Relaxed structures: C22H12N2O2S

Hydrostatic pressure was applied to C22H12N2O2S. The atoms and the lattice relaxed at each pressure.

C22H12N2O2S (P-1), at 1 GPa, relaxed in rVV10 (our DFT code):
{"group": "P-1", "cell": {"a": 6.9, "b": 10.346, "c": 10.477, "alpha": 97.3, "beta": 92.71, "gamma": 99.8}, "sites": [["C", "2i", 0.0976, 0.3246, 0.9704], ["C", "2i", 0.1126, 0.1935, 0.9866], ["C", "2i", 0.1239, 0.3654, 0.8512], ["C", "2i", 0.1493, 0.1043, 0.8843], ["C", "2i", 0.1632, 0.2766, 0.7447], ["C", "2i", 0.1743, 0.1418, 0.7592], ["C", "2i", 0.1917, 0.3193, 0.6231], ["C", "2i", 0.2091, 0.054, 0.647], ["C", "2i", 0.2124, 0.9158, 0.6504], ["C", "2i", 0.2301, 0.235, 0.5181], ["C", "2i", 0.2385, 0.1005, 0.5263], ["C", "2i", 0.2485, 0.826, 0.53], ["C", "2i", 0.2747, 0.013, 0.4091], ["C", "2i", 0.2809, 0.8767, 0.4097], ["C", "2i", 0.3051, 0.0666, 0.2922], ["C", "2i", 0.3175, 0.7939, 0.2947], ["C", "2i", 0.3287, 0.6574, 0.2882], ["C", "2i", 0.338, 0.9887, 0.1811], ["C", "2i", 0.3455, 0.8529, 0.1785], ["C", "2i", 0.3668, 0.5854, 0.1745], ["C", "2i", 0.3807, 0.7757, 0.0628], ["C", "2i", 0.3924, 0.6438, 0.0608], ["H", "2i", 0.0665, 0.3923, 0.052], ["H", "2i", 0.0923, 0.1617, 0.081], ["H", "2i", 0.1137, 0.4659, 0.8356], ["H", "2i", 0.159, 0.004, 0.8998], ["H", "2i", 0.1805, 0.421, 0.6118], ["H", "2i", 0.2506, 0.2753, 0.4279], ["H", "2i", 0.3044, 0.1706, 0.2871], ["H", "2i", 0.3067, 0.6081, 0.3728], ["H", "2i", 0.3605, 0.0331, 0.0927], ["H", "2i", 0.3771, 0.4815, 0.1744], ["H", "2i", 0.3967, 0.8222, 0.9754], ["H", "2i", 0.4185, 0.5857, 0.9715], ["N", "2i", 0.1838, 0.8537, 0.7512], ["N", "2i", 0.2458, 0.7031, 0.5492], ["O", "2i", 0.0081, 0.612, 0.7111], ["O", "2i", 0.3707, 0.6596, 0.7692], ["S", "2i", 0.1998, 0.6943, 0.7037]]}

C22H12N2O2S (P-1), at 1 GPa, relaxed in r2SCAN+D3(BJ) (our DFT code):
{"group": "P-1", "cell": {"a": 6.858, "b": 10.308, "c": 10.447, "alpha": 97.35, "beta": 92.83, "gamma": 99.65}, "sites": [["C", "2i", 0.0985, 0.3243, 0.9694], ["C", "2i", 0.1138, 0.1935, 0.9859], ["C", "2i", 0.1245, 0.3644, 0.8505], ["C", "2i", 0.1502, 0.1039, 0.8843], ["C", "2i", 0.1634, 0.2752, 0.7448], ["C", "2i", 0.1744, 0.1409, 0.7596], ["C", "2i", 0.191, 0.3174, 0.6234], ["C", "2i", 0.2087, 0.053, 0.6477], ["C", "2i", 0.2114, 0.9152, 0.6511], ["C", "2i", 0.2292, 0.2331, 0.5187], ["C", "2i", 0.2381, 0.0991, 0.5274], ["C", "2i", 0.2489, 0.8252, 0.5312], ["C", "2i", 0.2749, 0.0115, 0.4108], ["C", "2i", 0.281, 0.8756, 0.4113], ["C", "2i", 0.3055, 0.0649, 0.2943], ["C", "2i", 0.3172, 0.7927, 0.2966], ["C", "2i", 0.3279, 0.6566, 0.2902], ["C", "2i", 0.3383, 0.987, 0.1836], ["C", "2i", 0.3446, 0.8515, 0.1808], ["C", "2i", 0.3655, 0.5847, 0.1767], ["C", "2i", 0.3793, 0.7744, 0.0654], ["C", "2i", 0.3908, 0.6428, 0.0632], ["H", "2i", 0.0671, 0.3921, 0.0504], ["H", "2i", 0.0943, 0.1623, 0.0802], ["H", "2i", 0.1144, 0.4645, 0.8344], ["H", "2i", 0.1601, 0.004, 0.9], ["H", "2i", 0.1796, 0.4188, 0.6122], ["H", "2i", 0.2492, 0.2729, 0.4289], ["H", "2i", 0.305, 0.1686, 0.2894], ["H", "2i", 0.3063, 0.6076, 0.3744], ["H", "2i", 0.361, 0.0312, 0.0957], ["H", "2i", 0.3756, 0.4811, 0.1764], ["H", "2i", 0.3952, 0.8209, 0.9785], ["H", "2i", 0.4167, 0.5848, 0.9742], ["N", "2i", 0.1818, 0.8525, 0.7506], ["N", "2i", 0.2462, 0.7034, 0.5517], ["O", "2i", 0.0082, 0.6138, 0.7101], ["O", "2i", 0.3666, 0.6611, 0.771], ["S", "2i", 0.1984, 0.6952, 0.704]]}

C22H12N2O2S (P-1), at 1.5 GPa, relaxed in rVV10 (VASP):
{"group": "P-1", "cell": {"a": 6.786, "b": 10.258, "c": 10.41, "alpha": 97.1, "beta": 92.87, "gamma": 100.14}, "sites": [["C", "2i", 0.096, 0.326, 0.9717], ["C", "2i", 0.1119, 0.1939, 0.988], ["C", "2i", 0.1227, 0.3678, 0.8519], ["C", "2i", 0.1492, 0.1045, 0.8851], ["C", "2i", 0.1631, 0.2791, 0.7447], ["C", "2i", 0.1742, 0.1432, 0.7594], ["C", "2i", 0.1934, 0.323, 0.6226], ["C", "2i", 0.209, 0.0552, 0.6464], ["C", "2i", 0.2111, 0.9159, 0.6498], ["C", "2i", 0.2331, 0.2387, 0.517], ["C", "2i", 0.2398, 0.1028, 0.5252], ["C", "2i", 0.248, 0.8259, 0.5291], ["C", "2i", 0.2759, 0.015, 0.4074], ["C", "2i", 0.2812, 0.8774, 0.4083], ["C", "2i", 0.3062, 0.0689, 0.2896], ["C", "2i", 0.3179, 0.7938, 0.2931], ["C", "2i", 0.3288, 0.6563, 0.2875], ["C", "2i", 0.3391, 0.9902, 0.1781], ["C", "2i", 0.3464, 0.8534, 0.176], ["C", "2i", 0.3675, 0.5837, 0.1736], ["C", "2i", 0.3815, 0.7755, 0.0601], ["C", "2i", 0.3936, 0.6426, 0.0588], ["H", "2i", 0.0644, 0.3938, 0.0536], ["H", "2i", 0.0917, 0.1615, 0.083], ["H", "2i", 0.1122, 0.469, 0.8364], ["H", "2i", 0.1595, 0.0034, 0.9005], ["H", "2i", 0.1826, 0.4255, 0.611], ["H", "2i", 0.2553, 0.28, 0.4266], ["H", "2i", 0.3055, 0.1738, 0.2841], ["H", "2i", 0.3061, 0.6066, 0.3727], ["H", "2i", 0.3617, 0.0348, 0.089], ["H", "2i", 0.3779, 0.4791, 0.1741], ["H", "2i", 0.3972, 0.8221, 0.9718], ["H", "2i", 0.42, 0.5841, 0.9694], ["N", "2i", 0.1809, 0.8525, 0.7511], ["N", "2i", 0.2442, 0.7017, 0.5486], ["O", "2i", 0.0005, 0.6096, 0.7099], ["O", "2i", 0.3686, 0.6572, 0.7697], ["S", "2i", 0.1962, 0.6925, 0.7031]]}

C22H12N2O2S (P-1), at 1.5 GPa, relaxed in r2SCAN+D3(BJ) (our DFT code):
{"group": "P-1", "cell": {"a": 6.781, "b": 10.248, "c": 10.399, "alpha": 97.23, "beta": 92.89, "gamma": 99.92}, "sites": [["C", "2i", 0.0975, 0.3254, 0.9701], ["C", "2i", 0.1135, 0.1941, 0.9868], ["C", "2i", 0.124, 0.3662, 0.8509], ["C", "2i", 0.1502, 0.1044, 0.8848], ["C", "2i", 0.1638, 0.277, 0.7447], ["C", "2i", 0.1746, 0.142, 0.7596], ["C", "2i", 0.1929, 0.32, 0.623], ["C", "2i", 0.2089, 0.054, 0.6473], ["C", "2i", 0.2108, 0.9154, 0.6506], ["C", "2i", 0.2318, 0.2356, 0.518], ["C", "2i", 0.2392, 0.1007, 0.5265], ["C", "2i", 0.2482, 0.8252, 0.5305], ["C", "2i", 0.2754, 0.0127, 0.4094], ["C", "2i", 0.2811, 0.8761, 0.4101], ["C", "2i", 0.3058, 0.0664, 0.2923], ["C", "2i", 0.3172, 0.7928, 0.2952], ["C", "2i", 0.3279, 0.6559, 0.2892], ["C", "2i", 0.3383, 0.988, 0.1813], ["C", "2i", 0.3449, 0.8518, 0.1788], ["C", "2i", 0.3659, 0.5837, 0.1756], ["C", "2i", 0.3797, 0.7743, 0.0632], ["C", "2i", 0.3915, 0.6421, 0.0615], ["H", "2i", 0.0655, 0.3933, 0.0514], ["H", "2i", 0.094, 0.1624, 0.0815], ["H", "2i", 0.1138, 0.4668, 0.8348], ["H", "2i", 0.1604, 0.0039, 0.9004], ["H", "2i", 0.1822, 0.422, 0.6117], ["H", "2i", 0.2534, 0.2761, 0.428], ["H", "2i", 0.3051, 0.1707, 0.2871], ["H", "2i", 0.3058, 0.6066, 0.374], ["H", "2i", 0.3609, 0.0323, 0.0927], ["H", "2i", 0.3761, 0.4796, 0.1757], ["H", "2i", 0.3953, 0.8209, 0.9756], ["H", "2i", 0.4177, 0.5838, 0.9724], ["N", "2i", 0.1802, 0.8521, 0.7506], ["N", "2i", 0.2446, 0.7025, 0.5509], ["O", "2i", 0.0026, 0.6122, 0.7095], ["O", "2i", 0.3655, 0.6594, 0.7708], ["S", "2i", 0.1958, 0.6941, 0.7036]]}
